Relaxed structures: GaAlPSb

One point defect at a time was put into GaAlPSb: Al vacancy (next to 1 P and 3 Sb); Ga-on-P antisite (site 1 of 3); Al-on-Ga antisite (site 3 of 3). The perfect cell has 48 atoms. Its lattice was held, and the atoms relaxed.

A neutral Al vacancy (next to 1 P and 3 Sb) in GaAlPSb (P3m1), 48-atom cell, spin-polarized, relaxed in r2SCAN:
{"group": "P3m1", "cell": {"a": 8.22, "c": 20.21}, "sites": [["Al", "1b", "1/3", "2/3", 0.3309], ["Al", "1c", "2/3", "1/3", 0.9944], ["Al", "3d", 0.1665, 0.3331, 0.996], ["Al", "3d", 0.3326, 0.1663, 0.3311], ["Al", "3d", 0.504, 0.008, 0.6662], ["Ga", "1a", 0, 0, 0.1475], ["Ga", "1b", "1/3", "2/3", 0.8448], ["Ga", "1c", "2/3", "1/3", 0.5147], ["Ga", "3d", 0.1621, 0.3242, 0.5164], ["Ga", "3d", 0.3323, 0.1662, 0.8413], ["Ga", "3d", 0.5002, 0.0004, 0.147], ["P", "1a", 0, 0, 0.031], ["P", "1a", 0, 0, 0.554], ["P", "1c", "2/3", "1/3", 0.8769], ["P", "3d", 0.0001, 0.5001, 0.5485], ["P", "3d", 0.1664, 0.3328, 0.8793], ["P", "3d", 0.5002, 0.0005, 0.0305], ["Sb", "1b", "1/3", "2/3", 0.1988], ["Sb", "1b", "1/3", "2/3", 0.714], ["Sb", "1c", "2/3", "1/3", 0.3824], ["Sb", "3d", 0.1668, 0.3337, 0.383], ["Sb", "3d", 0.2886, 0.1443, 0.7104], ["Sb", "3d", 0.3334, 0.1667, 0.1992]]}

A neutral Al vacancy (next to 1 P and 3 Sb) in GaAlPSb (P3m1), 48-atom cell, spin-polarized, relaxed in PBEsol:
{"group": "P3m1", "cell": {"a": 8.194, "c": 20.155}, "sites": [["Al", "1a", 0, 0, 0.9926], ["Al", "1c", "2/3", "1/3", 0.3311], ["Al", "3d", 0.0002, 0.5001, 0.995], ["Al", "3d", 0.1676, 0.3351, 0.331], ["Al", "3d", 0.3208, 0.1604, 0.6673], ["Ga", "1a", 0, 0, 0.516], ["Ga", "1b", "1/3", "2/3", 0.1463], ["Ga", "1c", "2/3", "1/3", 0.8443], ["Ga", "3d", 0.0112, 0.5056, 0.5191], ["Ga", "3d", 0.1675, 0.335, 0.84], ["Ga", "3d", 0.3329, 0.1664, 0.1457], ["P", "1a", 0, 0, 0.8749], ["P", "1b", "1/3", "2/3", 0.0298], ["P", "1b", "1/3", "2/3", 0.5608], ["P", "3d", 0.0007, 0.5003, 0.8782], ["P", "3d", 0.3325, 0.1662, 0.0292], ["P", "3d", 0.3334, 0.1667, 0.5494], ["Sb", "1a", 0, 0, 0.3832], ["Sb", "1c", "2/3", "1/3", 0.1987], ["Sb", "1c", "2/3", "1/3", 0.7135], ["Sb", "3d", 0.1667, 0.3333, 0.1989], ["Sb", "3d", 0.1948, 0.3895, 0.7091], ["Sb", "3d", 0.5002, 0.0003, 0.3852]]}

A neutral Ga-on-P antisite (site 1 of 3) in GaAlPSb (P3m1), 48-atom cell, spin-polarized, relaxed in r2SCAN:
{"group": "P3m1", "cell": {"a": 8.22, "c": 20.21}, "sites": [["Al", "1a", 0, 0, 0.0011], ["Al", "1b", "1/3", "2/3", 0.6615], ["Al", "1c", "2/3", "1/3", 0.3302], ["Al", "3d", 0.0007, 0.5003, 0.996], ["Al", "3d", 0.1667, 0.3334, 0.3299], ["Al", "3d", 0.3314, 0.1657, 0.6644], ["Ga", "1a", 0, 0, 0.512], ["Ga", "1a", 0, 0, 0.8741], ["Ga", "1b", "1/3", "2/3", 0.1473], ["Ga", "1c", "2/3", "1/3", 0.8459], ["Ga", "3d", 0.1682, 0.3365, 0.8489], ["Ga", "3d", 0.3341, 0.167, 0.148], ["Ga", "3d", 0.5004, 0.0008, 0.5118], ["P", "1b", "1/3", "2/3", 0.031], ["P", "1b", "1/3", "2/3", 0.545], ["P", "3d", 0.0019, 0.501, 0.8794], ["P", "3d", 0.3331, 0.1666, 0.5469], ["P", "3d", 0.3349, 0.1674, 0.0316], ["Sb", "1a", 0, 0, 0.3807], ["Sb", "1c", "2/3", "1/3", 0.1993], ["Sb", "1c", "2/3", "1/3", 0.7147], ["Sb", "3d", 0.1668, 0.3335, 0.1986], ["Sb", "3d", 0.1682, 0.3365, 0.7161], ["Sb", "3d", 0.5001, 0.0001, 0.3807]]}

A neutral Ga-on-P antisite (site 1 of 3) in GaAlPSb (P3m1), 48-atom cell, spin-polarized, relaxed in PBEsol:
{"group": "P3m1", "cell": {"a": 8.194, "c": 20.155}, "sites": [["Al", "1a", 0, 0, 0.3303], ["Al", "1b", "1/3", "2/3", 0.9998], ["Al", "1c", "2/3", "1/3", 0.6607], ["Al", "3d", 0.1679, 0.3358, 0.664], ["Al", "3d", 0.3336, 0.1668, 0.9958], ["Al", "3d", 0.5, 0.0001, 0.3299], ["Ga", "1a", 0, 0, 0.8461], ["Ga", "1b", "1/3", "2/3", 0.5133], ["Ga", "1b", "1/3", "2/3", 0.8737], ["Ga", "1c", "2/3", "1/3", 0.1465], ["Ga", "3d", 0.1662, 0.3325, 0.1472], ["Ga", "3d", 0.3323, 0.1662, 0.5132], ["Ga", "3d", 0.5015, 0.003, 0.8497], ["P", "1c", "2/3", "1/3", 0.0302], ["P", "1c", "2/3", "1/3", 0.5442], ["P", "3d", 0.1659, 0.3319, 0.0309], ["P", "3d", 0.1669, 0.3337, 0.5465], ["P", "3d", 0.3351, 0.1676, 0.8788], ["Sb", "1a", 0, 0, 0.1994], ["Sb", "1a", 0, 0, 0.7149], ["Sb", "1b", "1/3", "2/3", 0.3816], ["Sb", "3d", 0.3333, 0.1666, 0.3816], ["Sb", "3d", 0.5001, 0.0002, 0.1985], ["Sb", "3d", 0.5018, 0.0036, 0.7171]]}

A neutral Al-on-Ga antisite (site 3 of 3) in GaAlPSb (P3m1), 48-atom cell, relaxed in r2SCAN:
{"group": "P3m1", "cell": {"a": 8.22, "c": 20.21}, "sites": [["Al", "1a", 0, 0, 0.147], ["Al", "1a", 0, 0, 0.6639], ["Al", "1b", "1/3", "2/3", 0.3302], ["Al", "1c", "2/3", "1/3", 0.9973], ["Al", "3d", 0.1671, 0.3342, 0.9971], ["Al", "3d", 0.3338, 0.1669, 0.3304], ["Al", "3d", 0.5, 0.0001, 0.6639], ["Ga", "1b", "1/3", "2/3", 0.8451], ["Ga", "1c", "2/3", "1/3", 0.5125], ["Ga", "3d", 0.1667, 0.3333, 0.5123], ["Ga", "3d", 0.3334, 0.1667, 0.8453], ["Ga", "3d", 0.5002, 0.0004, 0.1485], ["P", "1a", 0, 0, 0.0304], ["P", "1a", 0, 0, 0.5467], ["P", "1c", "2/3", "1/3", 0.8802], ["P", "3d", 0.1669, 0.3337, 0.88], ["P", "3d", 0.5, 0, 0.5468], ["P", "3d", 0.5, 0.0001, 0.0316], ["Sb", "1b", "1/3", "2/3", 0.1987], ["Sb", "1b", "1/3", "2/3", 0.7145], ["Sb", "1c", "2/3", "1/3", 0.3814], ["Sb", "3d", 0.1667, 0.3333, 0.381], ["Sb", "3d", 0.3332, 0.1666, 0.1991], ["Sb", "3d", 0.3333, 0.1667, 0.7146]]}

A neutral Al-on-Ga antisite (site 3 of 3) in GaAlPSb (P3m1), 48-atom cell, relaxed in PBEsol:
{"group": "P3m1", "cell": {"a": 8.194, "c": 20.155}, "sites": [["Al", "1a", 0, 0, 0.9973], ["Al", "1b", "1/3", "2/3", 0.1465], ["Al", "1b", "1/3", "2/3", 0.6638], ["Al", "1c", "2/3", "1/3", 0.33], ["Al", "3d", 0.1665, 0.3329, 0.3302], ["Al", "3d", 0.3332, 0.1666, 0.6638], ["Al", "3d", 0.5005, 0.001, 0.997], ["Ga", "1a", 0, 0, 0.513], ["Ga", "1c", "2/3", "1/3", 0.8454], ["Ga", "3d", 0, 0.5, 0.5128], ["Ga", "3d", 0.1666, 0.3333, 0.8458], ["Ga", "3d", 0.3329, 0.1665, 0.1482], ["P", "1a", 0, 0, 0.88], ["P", "1b", "1/3", "2/3", 0.0296], ["P", "1b", "1/3", "2/3", 0.5465], ["P", "3d", 0.3332, 0.1666, 0.0312], ["P", "3d", 0.3333, 0.1667, 0.5465], ["P", "3d", 0.5002, 0.0005, 0.8797], ["Sb", "1a", 0, 0, 0.3819], ["Sb", "1c", "2/3", "1/3", 0.1986], ["Sb", "1c", "2/3", "1/3", 0.7148], ["Sb", "3d", 0.1667, 0.3334, 0.7151], ["Sb", "3d", 0.1667, 0.3335, 0.199], ["Sb", "3d", 0.5, 0, 0.3815]]}
